Relaxed structures: ZnGeN2

One point defect at a time was put into ZnGeN2: N vacancy; Zn vacancy; Ge vacancy. The perfect cell has 28 atoms. Its lattice was held, and the atoms relaxed.

A neutral N vacancy in ZnGeN2 (R-3m), 28-atom cell, relaxed in r2SCAN (VASP):
{"group": "R3", "cell": {"a": 7.824, "c": 15.091}, "sites": [["Ge", "3a", 0, 0, 0.5008], ["Ge", "9b", 0.0503, 0.8015, 0.1624], ["Ge", "9b", 0.1402, 0.4297, 0.5015], ["N", "3a", 0, 0, 0.7622], ["N", "9b", 0.0493, 0.8099, 0.9096], ["N", "9b", 0.0512, 0.8124, 0.4278], ["N", "9b", 0.1422, 0.4285, 0.2424], ["N", "9b", 0.147, 0.4323, 0.7636], ["Zn", "3a", 0, 0, 0.0011], ["Zn", "9b", 0.0503, 0.8128, 0.6669], ["Zn", "9b", 0.1618, 0.4529, 0.9911]]}

A neutral N vacancy in ZnGeN2 (R-3m), 28-atom cell, relaxed in PBEsol (Quantum ESPRESSO):
{"group": "R3", "cell": {"a": 7.816, "c": 15.055}, "sites": [["Ge", "3a", 0, 0, 0.4993], ["Ge", "9b", 0.0436, 0.2368, 0.1653], ["Ge", "9b", 0.135, 0.7169, 0.5041], ["N", "3a", 0, 0, 0.2382], ["N", "9b", 0.0481, 0.2391, 0.4236], ["N", "9b", 0.0481, 0.234, 0.9034], ["N", "9b", 0.1428, 0.716, 0.7565], ["N", "9b", 0.146, 0.7181, 0.2394], ["Zn", "3a", 0, 0, 0.9989], ["Zn", "9b", 0.042, 0.2128, 0.6755], ["Zn", "9b", 0.1466, 0.7176, 0]]}

A neutral Zn vacancy in ZnGeN2 (R-3m), 28-atom cell, spin-polarized, relaxed in r2SCAN (VASP):
{"group": "R-3", "cell": {"a": 7.824, "c": 15.091}, "sites": [["Ge", "3b", 0, 0, 0.5], ["Ge", "18f", 0.0473, 0.8116, 0.164], ["N", "6c", 0, 0, 0.2382], ["N", "18f", 0.0455, 0.8099, 0.4258], ["N", "18f", 0.0478, 0.7993, 0.9039], ["Zn", "18f", 0.0581, 0.8079, 0.6669]]}

A neutral Zn vacancy in ZnGeN2 (R-3m), 28-atom cell, spin-polarized, relaxed in PBEsol (Quantum ESPRESSO):
{"group": "R-3", "cell": {"a": 7.816, "c": 15.055}, "sites": [["Ge", "3b", 0, 0, 0.5], ["Ge", "18f", 0.0472, 0.2358, 0.1639], ["N", "6c", 0, 0, 0.2388], ["N", "18f", 0.0462, 0.2356, 0.4253], ["N", "18f", 0.048, 0.249, 0.9044], ["Zn", "18f", 0.0566, 0.2495, 0.6669]]}

A neutral Ge vacancy in ZnGeN2 (R-3m), 28-atom cell, spin-polarized, relaxed in r2SCAN (VASP):
{"group": "R-3", "cell": {"a": 7.824, "c": 15.091}, "sites": [["Ge", "18f", 0.0508, 0.8053, 0.667], ["N", "6c", 0, 0, 0.26], ["N", "18f", 0.0407, 0.807, 0.4049], ["N", "18f", 0.0497, 0.7864, 0.919], ["Zn", "3b", 0, 0, 0.5], ["Zn", "18f", 0.0494, 0.8211, 0.1608]]}

A neutral Ge vacancy in ZnGeN2 (R-3m), 28-atom cell, spin-polarized, relaxed in PBEsol (Quantum ESPRESSO) (doubtful):
{"group": "R-3", "cell": {"a": 7.816, "c": 15.055}, "sites": [["Ge", "18f", 0.0511, 0.2462, 0.1674], ["N", "6c", 0, 0, 0.2403], ["N", "18f", 0.0387, 0.2321, 0.905], ["N", "18f", 0.0488, 0.266, 0.417], ["Zn", "3a", 0, 0, 0], ["Zn", "18f", 0.0499, 0.2275, 0.6609]]}
